Relaxed structures: Li3Sb

A uniaxial stress strained Li3Sb along [110]. Positive strain is tensile. The atoms and the rest of the lattice relaxed, so that the only stress is the imposed one.

Li3Sb (Fm-3m), -1.6% uniaxial strain along [110], relaxed in PBE (VASP):
{"group": "Immm", "cell": {"a": 4.567, "b": 4.613, "c": 6.649}, "sites": [["Li", "2c", 0, 0, 0.5], ["Li", "4j", 0, 0.5, 0.2502], ["Sb", "2a", 0, 0, 0]]}

Li3Sb (Fm-3m), -0.8% uniaxial strain along [110], relaxed in PBE (VASP):
{"group": "Immm", "cell": {"a": 4.604, "b": 4.627, "c": 6.606}, "sites": [["Li", "2c", 0, 0, 0.5], ["Li", "4j", 0, 0.5, 0.2501], ["Sb", "2a", 0, 0, 0]]}

Li3Sb (Fm-3m), +0.8% uniaxial strain along [110], relaxed in PBE (VASP):
{"group": "Immm", "cell": {"a": 4.655, "b": 4.678, "c": 6.524}, "sites": [["Li", "2c", 0, 0, 0.5], ["Li", "4j", 0, 0.5, 0.2501], ["Sb", "2a", 0, 0, 0]]}

Li3Sb (Fm-3m), +1.6% uniaxial strain along [110], relaxed in PBE (VASP):
{"group": "Immm", "cell": {"a": 4.67, "b": 4.716, "c": 6.484}, "sites": [["Li", "2c", 0, 0, 0.5], ["Li", "4j", 0, 0.5, 0.2503], ["Sb", "2a", 0, 0, 0]]}

Li3Sb (Fm-3m), +1.6% uniaxial strain along [110], other dimensions held, relaxed in PBE (VASP):
{"group": "Immm", "cell": {"a": 4.641, "b": 4.716, "c": 6.564}, "sites": [["Li", "2c", 0, 0, 0.5], ["Li", "4j", 0, 0.5, 0.2505], ["Sb", "2a", 0, 0, 0]]}
